Magnetic moments of BaCr3O6 (C2/m)

The starting structure is that of BaMn3O6 (C2/m), with Mn replaced by Cr.

VASP relaxed the atoms and the lattice in PBE+U, with PBE PAW potentials (O, Cr_pv, Ba_sv_GW), a 520 eV cutoff, Gaussian smearing of 0.05 eV, U = 3.7 eV on Cr d and 6×4×6 k-points along the computed cell's own vectors. r2SCAN was run once at that geometry, with no U, from the same starting spins. Its potential for Cr has the 3p shell in the core. The spins are collinear and spin–orbit coupling is left out, so no moment has an orbital part. An atom's moment is the part within a sphere round it, so the atoms' moments needn't add up to the cell's. In a test, such moments on V to Ni lay typically 0.2 to 0.4 μB from measured ordered moments. In a test, a search of spin orders like the one below ended with antiparallel spins for three in four known antiferromagnets, and with parallel ones for seven in eight ferromagnets.

Computing times, on virtual CPUs of a shared server
Method | k-points | Work | Runs | Total CPU time
PBE+U (VASP) | 6×4×6 | 1 cell of 20 atoms, relaxed | 6 | 10 h
r2SCAN (VASP) | 6×4×6 | 1 cell of 20 atoms, fixed geometry | 1 | 2 h
A total includes any relaxation, mostly from another method's geometry, and further runs for band edges, spin states, other properties or references, whose cells and meshes can differ.

In a metal, r2SCAN tends to overstate moments. The PBE+U formation energy is against the pure elements, each relaxed by the same method but with no U on Cr. It includes the fitted corrections of Wang et al. (2021) that the Materials Project uses: −0.687 eV for each O and −1.999 eV for each Cr. In a test on known compounds, such values lay typically 0.05 eV per atom from measured enthalpies, and over 0.18 in one case of ten. It doesn't show whether the crystal is stable against other compounds.

Property | Method and value
Net spin moment of the 20-atom cell | PBE+U gives 16.00 μB, r2SCAN gives 15.99 μB
Formation energy | PBE+U gives −2.427 eV/atom
Volume | PBE+U gives 11.84 Å³ per atom

In PBE+U the state given has parallel spins, and no gap or one of under 0.1 eV. Its spins started with sizes of 4 μB on Cr. The crystal was first relaxed from a start with parallel spins, and two other patterns of signs were then tried at that geometry. The first state is the one given. The nearest other had antiparallel spins that cancel, and lay 6 meV per atom of Cr above it. So small a difference leaves the true order open. The relaxation kept the symmetry of the atoms and their starting spins. Any distortions of under 0.02 Å were then averaged out.

The crystal is monoclinic, C2/m (No. 12), with a = 20.908 Å, b = 3.936 Å, c = 5.810 Å, β = 97.8°. These and the sites are of the conventional cell, and the computed one has 20 atoms.

Element | Site | Position | Spin moment in PBE+U (μB) | Spin moment in r2SCAN (μB)
O | 2b | 0, 1/2, 0 | −0.04 | 0.04
O | 2d | 0, 1/2, 1/2 | −0.02 | 0.04
O | 4i | 0.3601, 0, 0.4183 | −0.06 | 0.00
O | 4i | 0.6400, 0, 0.0600 | −0.06 | 0.00
O | 4i | 0.0642, 0, 0.7825 | −0.20 | −0.15
O | 4i | 0.2246, 0, 0.3661 | −0.06 | −0.02
O | 4i | 0.7720, 0, 0.1393 | −0.08 | −0.04
Cr | 4i | 0.4347, 0, 0.2169 | 2.52 | 2.37
Cr | 4i | 0.2935, 0, 0.1468 | 2.87 | 2.76
Cr | 4i | 0.2946, 0, 0.6465 | 2.91 | 2.83
Ba | 4i | 0.0695, 0, 0.2858 | 0.00 | 0.00